Tetragonal La5Ag4Al from first principles

The starting structure is a calculated one from the Alexandria database (agm003643902).

The geometry is from r2SCAN (our DFT code, 500 eV cutoff) under symmetry constraints. Single-point runs followed with the hybrid HSE06 (our DFT code). Values from PBEsol (our DFT code) and the machine-learned potential PET-OMat-S follow a separate relaxation.

Computing times, on virtual CPUs of a shared AMD EPYC server
Method | k-points | One run
r2SCAN (our DFT code) | 8×8×2 | 72 s on 1 CPU
r2SCAN (VASP) | 8×8×2 | not given
PBEsol (our DFT code) | 8×8×2 | 46 s on 1 CPU
r2SCAN+SOC (our DFT code) | 8×8×2 | 1.8 min on 2 CPUs
HISS (our DFT code) | 8×8×2 | 68 s on 6 CPUs
HSE06 (our DFT code) | 8×8×2 | 60 s on 6 CPUs
PET-OMat-S | n/a | under 1 s on 1 CPU
One run is the wall time to compute the 10-atom cell from scratch, at fixed geometry with those k-points, plus any analysis of its bands, orbitals and charges, which differs between methods.

HSE06 tends to make a metal's bands too wide and its moments too large, so a GGA is often nearer to measurement. The density of states is a broadened average over interpolated bands, and can be 20% or more from the value at the Fermi level itself.

The crystal is tetragonal (P4/mmm). Its primitive cell in JSON:
{"lattice_angstrom": [[3.7931, 0.0, 0.0], [0.0, 3.7931, 0.0], [0.0, 0.0, 19.2788]], "species": ["Al", "Ag", "Ag", "Ag", "Ag", "La", "La", "La", "La", "La"], "fractional": [[0.5, 0.5, 0.5], [0.5, 0.5, 0.0992], [0.5, 0.5, 0.9008], [0.5, 0.5, 0.2996], [0.5, 0.5, 0.7004], [0.0, 0.0, 0.0], [0.0, 0.0, 0.1998], [0.0, 0.0, 0.8002], [0.0, 0.0, 0.4008], [0.0, 0.0, 0.5992]]}

At 0 K, PBEsol finds no imaginary vibration at the zone centre.

Property | r2SCAN | HSE06 | PBEsol | PET-OMat-S
Formation energy (eV/atom) | −0.293 | n/a | −0.254 | −0.292
Volume per atom (Å³) | 27.74 | n/a | 26.38 | 27.98
Bulk modulus (GPa) | n/a | n/a | 57 | 49
Density of states at E_F (states/eV per atom) | 0.83 | 0.64 | 0.97 | n/a
Shear modulus (GPa) | n/a | n/a | 17 | 21
Debye temperature from elasticity (K) | n/a | n/a | 172 | 193

It has no band gap in r2SCAN. It has none in HISS or HSE06 either. GAM in the program VASP disagrees on the density of states at E_F, giving 1.26 states/eV per atom.